Relaxed structures: CeAu2Ge2

In CeAu2Ge2, a fraction x of the Ce atoms was replaced by Sr. Every composition used one cell of 15 atoms with 3 of these sites, and the atoms and the lattice relaxed.

CeAu2Ge2 (Fmmm), spin-polarized, relaxed in PBEsol (GPAW):
{"group": "Fmmm", "cell": {"a": 6.174, "b": 6.177, "c": 10.449}, "sites": [["Au", "8f", 0.25, 0.25, 0.25], ["Ce", "4a", 0, 0, 0], ["Ge", "8i", 0, 0, 0.3842]]}

CeAu2Ge2 (Fmmm), spin-polarized, relaxed in r2SCAN (our DFT code) (doubtful):
{"group": "Fmmm", "cell": {"a": 6.283, "b": 6.286, "c": 10.429}, "sites": [["Au", "8f", 0.25, 0.25, 0.25], ["Ce", "4a", 0, 0, 0], ["Ge", "8i", 0, 0, 0.3829]]}

Sr2CeAu6Ge6 (Fmmm), relaxed in r2SCAN (our DFT code):
{"group": "Fmmm", "cell": {"a": 6.387, "b": 10.387, "c": 19.023}, "sites": [["Au", "8f", 0.25, 0.25, 0.25], ["Au", "16j", 0.25, 0.25, 0.082], ["Ce", "4a", 0, 0, 0], ["Ge", "8h", 0, 0.1177, 0.5], ["Ge", "16m", 0, 0.1195, 0.1638], ["Sr", "8i", 0, 0, 0.3324]]}

SrAu2Ge2 (Fmmm), relaxed in PBEsol (GPAW):
{"group": "Fmmm", "cell": {"a": 6.379, "b": 6.39, "c": 10.353}, "sites": [["Au", "8f", 0.25, 0.25, 0.25], ["Ge", "8i", 0, 0, 0.3789], ["Sr", "4a", 0, 0, 0]]}
